Relaxed structures: CdIn2O4

In CdIn2O4, a fraction x of the In atoms was replaced by Al. Every composition used one cell of 14 atoms with 4 of these sites, and the atoms and the lattice relaxed.

CdIn2O4 (Fd-3m), relaxed in HSE06 (our DFT code):
{"group": "Fd-3m", "origin": 2, "cell": {"a": 9.19}, "sites": [["Cd", "8a", 0.125, 0.125, 0.125], ["In", "16d", 0, 0, 0.5], ["O", "32e", 0.0133, 0.0133, 0.7367]]}

CdIn2O4 (Fd-3m), relaxed in SCAN+rVV10 (VASP):
{"group": "Fd-3m", "origin": 2, "cell": {"a": 9.188}, "sites": [["Cd", "8a", 0.125, 0.125, 0.125], ["In", "16d", 0, 0, 0.5], ["O", "32e", 0.0131, 0.0131, 0.7369]]}

Cd2AlIn3O8 (R-3m), relaxed in HSE06 (our DFT code):
{"group": "R-3m", "cell": {"a": 6.414, "c": 15.269}, "sites": [["Al", "3a", 0, 0, 0], ["Cd", "6c", 0, 0, 0.3771], ["In", "9d", 0, 0.5, 0.5], ["O", "6c", 0, 0, 0.2366], ["O", "18h", 0.0516, 0.5258, 0.7459]]}

Cd2AlIn3O8 (R-3m), relaxed in PBEsol (our DFT code):
{"group": "R-3m", "cell": {"a": 6.415, "c": 15.277}, "sites": [["Al", "3a", 0, 0, 0], ["Cd", "6c", 0, 0, 0.378], ["In", "9d", 0, 0.5, 0.5], ["O", "6c", 0, 0, 0.2375], ["O", "18h", 0.051, 0.5255, 0.7454]]}

Cd2AlIn3O8 (R-3m), relaxed in SCAN+rVV10 (VASP):
{"group": "R-3m", "cell": {"a": 6.413, "c": 15.235}, "sites": [["Al", "3a", 0, 0, 0], ["Cd", "6c", 0, 0, 0.3787], ["In", "9d", 0, 0.5, 0.5], ["O", "6c", 0, 0, 0.2373], ["O", "18h", 0.0526, 0.5263, 0.7454]]}

CdAlInO4 (Imma), relaxed in HSE06 (our DFT code):
{"group": "Imma", "cell": {"a": 6.015, "b": 6.348, "c": 8.841}, "sites": [["Al", "4d", 0.25, 0.25, 0.75], ["Cd", "4e", 0, 0.25, 0.3706], ["In", "4a", 0, 0, 0], ["O", "8h", 0, 0.047, 0.7555], ["O", "8i", 0.2341, 0.25, 0.9667]]}

CdAlInO4 (Imma), relaxed in SCAN+rVV10 (VASP):
{"group": "Imma", "cell": {"a": 5.984, "b": 6.338, "c": 8.871}, "sites": [["Al", "4d", 0.25, 0.25, 0.75], ["Cd", "4e", 0, 0.25, 0.3693], ["In", "4a", 0, 0, 0], ["O", "8h", 0, 0.0479, 0.7555], ["O", "8i", 0.2358, 0.25, 0.9653]]}

Cd2Al3InO8 (R-3m), relaxed in HSE06 (our DFT code):
{"group": "R-3m", "cell": {"a": 5.943, "c": 15.385}, "sites": [["Al", "9e", 0, 0.5, 0], ["Cd", "6c", 0, 0, 0.1279], ["In", "3b", 0, 0, 0.5], ["O", "6c", 0, 0, 0.2683], ["O", "18h", 0.0398, 0.5199, 0.2661]]}

Cd2Al3InO8 (R-3m), relaxed in PBEsol (our DFT code):
{"group": "R-3m", "cell": {"a": 5.943, "c": 15.426}, "sites": [["Al", "9e", 0, 0.5, 0], ["Cd", "6c", 0, 0, 0.1292], ["In", "3b", 0, 0, 0.5], ["O", "6c", 0, 0, 0.2687], ["O", "18h", 0.0382, 0.5191, 0.2661]]}

Cd2Al3InO8 (R-3m), relaxed in SCAN+rVV10 (VASP):
{"group": "R-3m", "cell": {"a": 5.92, "c": 15.43}, "sites": [["Al", "9e", 0, 0.5, 0], ["Cd", "6c", 0, 0, 0.1298], ["In", "3b", 0, 0, 0.5], ["O", "6c", 0, 0, 0.2693], ["O", "18h", 0.0392, 0.5196, 0.2665]]}

CdAl2O4 (Fd-3m), relaxed in HSE06 (our DFT code):
{"group": "Fd-3m", "origin": 2, "cell": {"a": 8.367}, "sites": [["Al", "16d", 0, 0, 0.5], ["Cd", "8a", 0.125, 0.125, 0.125], ["O", "32e", 0.0201, 0.0201, 0.7299]]}

CdAl2O4 (Fd-3m), relaxed in PBEsol (our DFT code):
{"group": "Fd-3m", "origin": 2, "cell": {"a": 8.38}, "sites": [["Al", "16d", 0, 0, 0.5], ["Cd", "8a", 0.125, 0.125, 0.125], ["O", "32e", 0.0199, 0.0199, 0.7301]]}

CdAl2O4 (Fd-3m), relaxed in SCAN+rVV10 (VASP):
{"group": "Fd-3m", "origin": 2, "cell": {"a": 8.359}, "sites": [["Al", "16d", 0, 0, 0.5], ["Cd", "8a", 0.125, 0.125, 0.125], ["O", "32e", 0.0204, 0.0204, 0.7296]]}
